Relaxed structures: Ca3CoC4

Biaxial strain was applied to Ca3CoC4 in the (100) plane. Positive strain is tensile. Indices refer to the conventional cell of the ordered crystal (C2/m). The atoms and the rest of the lattice relaxed, so that the only stress is the imposed one.

Ca3CoC4 (C2/m), relaxed in vdW-DF-cx (VASP):
{"group": "C2/m", "cell": {"a": 15.105, "b": 3.55, "c": 4.596, "beta": 104.07}, "sites": [["C", "4i", 0.0957, 0.5, 0.3275], ["C", "4i", 0.1564, 0.5, 0.166], ["Ca", "2a", 0, 0, 0], ["Ca", "4i", 0.1701, 0, 0.712], ["Co", "2d", 0, 0.5, 0.5]]}

Ca3CoC4 (C2/m), relaxed in mBEEF (VASP):
{"group": "C2/m", "cell": {"a": 15.259, "b": 3.622, "c": 4.666, "beta": 103.17}, "sites": [["C", "4i", 0.0944, 0.5, 0.3293], ["C", "4i", 0.1571, 0.5, 0.1808], ["Ca", "2a", 0, 0, 0], ["Ca", "4i", 0.1693, 0, 0.7083], ["Co", "2d", 0, 0.5, 0.5]]}

Ca3CoC4 (C2/m), relaxed in LDA (CP2K):
{"group": "C2/m", "cell": {"a": 14.931, "b": 3.515, "c": 4.531, "beta": 103.89}, "sites": [["C", "4i", 0.0956, 0.5, 0.3278], ["C", "4i", 0.1562, 0.5, 0.1644], ["Ca", "2a", 0, 0, 0], ["Ca", "4i", 0.1709, 0, 0.715], ["Co", "2d", 0, 0.5, 0.5]]}

Ca3CoC4 (C2/m), -1% biaxial strain in the (100) plane, relaxed in r2SCAN (our DFT code):
{"group": "C2/m", "cell": {"a": 15.316, "b": 3.552, "c": 4.566, "beta": 103.0}, "sites": [["C", "4i", 0.0951, 0.5, 0.3297], ["C", "4i", 0.1579, 0.5, 0.179], ["Ca", "2a", 0, 0, 0], ["Ca", "4i", 0.1708, 0, 0.7108], ["Co", "2d", 0, 0.5, 0.5]]}

Ca3CoC4 (C2/m), -1% biaxial strain in the (100) plane, relaxed in PBEsol (VASP):
{"group": "C2/m", "cell": {"a": 15.189, "b": 3.517, "c": 4.551, "beta": 103.51}, "sites": [["C", "4i", 0.0954, 0.5, 0.329], ["C", "4i", 0.1571, 0.5, 0.1703], ["Ca", "2a", 0, 0, 0], ["Ca", "4i", 0.1708, 0, 0.7131], ["Co", "2d", 0, 0.5, 0.5]]}

Ca3CoC4 (C2/m), -1% biaxial strain in the (100) plane, relaxed in HSE06 (our DFT code):
{"group": "C2/m", "cell": {"a": 15.537, "b": 3.607, "c": 4.445, "beta": 102.57}, "sites": [["C", "4i", 0.0951, 0.5, 0.3308], ["C", "4i", 0.16, 0.5, 0.1906], ["Ca", "2a", 0, 0, 0], ["Ca", "4i", 0.1717, 0, 0.7076], ["Co", "2d", 0, 0.5, 0.5]]}

Ca3CoC4 (C2/m), -0.5% biaxial strain in the (100) plane, relaxed in r2SCAN (our DFT code):
{"group": "C2/m", "cell": {"a": 15.254, "b": 3.57, "c": 4.589, "beta": 103.28}, "sites": [["C", "4i", 0.095, 0.5, 0.3292], ["C", "4i", 0.1575, 0.5, 0.1775], ["Ca", "2a", 0, 0, 0], ["Ca", "4i", 0.1705, 0, 0.71], ["Co", "2d", 0, 0.5, 0.5]]}

Ca3CoC4 (C2/m), -0.5% biaxial strain in the (100) plane, relaxed in PBEsol (VASP):
{"group": "C2/m", "cell": {"a": 15.123, "b": 3.535, "c": 4.575, "beta": 103.79}, "sites": [["C", "4i", 0.0954, 0.5, 0.3284], ["C", "4i", 0.1565, 0.5, 0.1682], ["Ca", "2a", 0, 0, 0], ["Ca", "4i", 0.1706, 0, 0.7125], ["Co", "2d", 0, 0.5, 0.5]]}

Ca3CoC4 (C2/m), -0.5% biaxial strain in the (100) plane, relaxed in HSE06 (our DFT code):
{"group": "C2/m", "cell": {"a": 15.474, "b": 3.626, "c": 4.467, "beta": 102.89}, "sites": [["C", "4i", 0.0949, 0.5, 0.3303], ["C", "4i", 0.1596, 0.5, 0.1888], ["Ca", "2a", 0, 0, 0], ["Ca", "4i", 0.1714, 0, 0.7065], ["Co", "2d", 0, 0.5, 0.5]]}

Ca3CoC4 (C2/m), +0.5% biaxial strain in the (100) plane, relaxed in r2SCAN (our DFT code):
{"group": "C2/m", "cell": {"a": 15.134, "b": 3.606, "c": 4.635, "beta": 103.84}, "sites": [["C", "4i", 0.0949, 0.5, 0.3282], ["C", "4i", 0.1566, 0.5, 0.1746], ["Ca", "2a", 0, 0, 0], ["Ca", "4i", 0.1699, 0, 0.7084], ["Co", "2d", 0, 0.5, 0.5]]}

Ca3CoC4 (C2/m), +0.5% biaxial strain in the (100) plane, relaxed in PBEsol (VASP):
{"group": "C2/m", "cell": {"a": 14.993, "b": 3.571, "c": 4.621, "beta": 104.33}, "sites": [["C", "4i", 0.0953, 0.5, 0.3272], ["C", "4i", 0.1555, 0.5, 0.1644], ["Ca", "2a", 0, 0, 0], ["Ca", "4i", 0.17, 0, 0.7112], ["Co", "2d", 0, 0.5, 0.5]]}

Ca3CoC4 (C2/m), +0.5% biaxial strain in the (100) plane, relaxed in HSE06 (our DFT code):
{"group": "C2/m", "cell": {"a": 15.351, "b": 3.662, "c": 4.512, "beta": 103.52}, "sites": [["C", "4i", 0.0947, 0.5, 0.3293], ["C", "4i", 0.1587, 0.5, 0.1855], ["Ca", "2a", 0, 0, 0], ["Ca", "4i", 0.1708, 0, 0.7045], ["Co", "2d", 0, 0.5, 0.5]]}

Ca3CoC4 (C2/m), +1% biaxial strain in the (100) plane, relaxed in r2SCAN (our DFT code):
{"group": "C2/m", "cell": {"a": 15.075, "b": 3.624, "c": 4.658, "beta": 104.11}, "sites": [["C", "4i", 0.0948, 0.5, 0.3278], ["C", "4i", 0.1562, 0.5, 0.1732], ["Ca", "2a", 0, 0, 0], ["Ca", "4i", 0.1696, 0, 0.7075], ["Co", "2d", 0, 0.5, 0.5]]}

Ca3CoC4 (C2/m), +1% biaxial strain in the (100) plane, relaxed in PBEsol (VASP):
{"group": "C2/m", "cell": {"a": 14.93, "b": 3.588, "c": 4.644, "beta": 104.59}, "sites": [["C", "4i", 0.0952, 0.5, 0.3266], ["C", "4i", 0.155, 0.5, 0.1626], ["Ca", "2a", 0, 0, 0], ["Ca", "4i", 0.1697, 0, 0.7106], ["Co", "2d", 0, 0.5, 0.5]]}

Ca3CoC4 (C2/m), +1% biaxial strain in the (100) plane, relaxed in vdW-DF-cx (VASP):
{"group": "C2/m", "cell": {"a": 14.978, "b": 3.585, "c": 4.642, "beta": 104.59}, "sites": [["C", "4i", 0.0956, 0.5, 0.3264], ["C", "4i", 0.1554, 0.5, 0.1623], ["Ca", "2a", 0, 0, 0], ["Ca", "4i", 0.1696, 0, 0.7108], ["Co", "2d", 0, 0.5, 0.5]]}

Ca3CoC4 (C2/m), +1% biaxial strain in the (100) plane, relaxed in mBEEF (VASP):
{"group": "C2/m", "cell": {"a": 15.153, "b": 3.659, "c": 4.712, "beta": 103.69}, "sites": [["C", "4i", 0.0942, 0.5, 0.3284], ["C", "4i", 0.1563, 0.5, 0.1789], ["Ca", "2a", 0, 0, 0], ["Ca", "4i", 0.1689, 0, 0.7055], ["Co", "2d", 0, 0.5, 0.5]]}

Ca3CoC4 (C2/m), +1% biaxial strain in the (100) plane, relaxed in HSE06 (our DFT code):
{"group": "C2/m", "cell": {"a": 15.291, "b": 3.68, "c": 4.535, "beta": 103.82}, "sites": [["C", "4i", 0.0946, 0.5, 0.3288], ["C", "4i", 0.1582, 0.5, 0.1841], ["Ca", "2a", 0, 0, 0], ["Ca", "4i", 0.1705, 0, 0.7035], ["Co", "2d", 0, 0.5, 0.5]]}

Ca3CoC4 (C2/m), +1% biaxial strain in the (100) plane, relaxed in LDA (CP2K):
{"group": "C2/m", "cell": {"a": 14.798, "b": 3.55, "c": 4.577, "beta": 104.42}, "sites": [["C", "4i", 0.0955, 0.5, 0.3264], ["C", "4i", 0.1551, 0.5, 0.1603], ["Ca", "2a", 0, 0, 0], ["Ca", "4i", 0.1704, 0, 0.7139], ["Co", "2d", 0, 0.5, 0.5]]}

Ca3CoC4 (C2/m), +1% biaxial strain in the (100) plane, other dimensions held, relaxed in r2SCAN (our DFT code):
{"group": "C2/m", "cell": {"a": 15.201, "b": 3.624, "c": 4.659, "beta": 103.7}, "sites": [["C", "4i", 0.0946, 0.5, 0.3285], ["C", "4i", 0.1567, 0.5, 0.1777], ["Ca", "2a", 0, 0, 0], ["Ca", "4i", 0.1699, 0, 0.7064], ["Co", "2d", 0, 0.5, 0.5]]}

Ca3CoC4 (C2/m), +1% biaxial strain in the (100) plane, other dimensions held, relaxed in PBEsol (our DFT code):
{"group": "C2/m", "cell": {"a": 15.035, "b": 3.583, "c": 4.648, "beta": 104.26}, "sites": [["C", "4i", 0.095, 0.5, 0.3272], ["C", "4i", 0.1556, 0.5, 0.1672], ["Ca", "2a", 0, 0, 0], ["Ca", "4i", 0.1698, 0, 0.7098], ["Co", "2d", 0, 0.5, 0.5]]}

Ca3CoC4 (C2/m), +1% biaxial strain in the (100) plane, other dimensions held, relaxed in HSE06 (our DFT code):
{"group": "C2/m", "cell": {"a": 15.415, "b": 3.68, "c": 4.535, "beta": 103.37}, "sites": [["C", "4i", 0.0945, 0.5, 0.3297], ["C", "4i", 0.1588, 0.5, 0.1887], ["Ca", "2a", 0, 0, 0], ["Ca", "4i", 0.1708, 0, 0.7025], ["Co", "2d", 0, 0.5, 0.5]]}
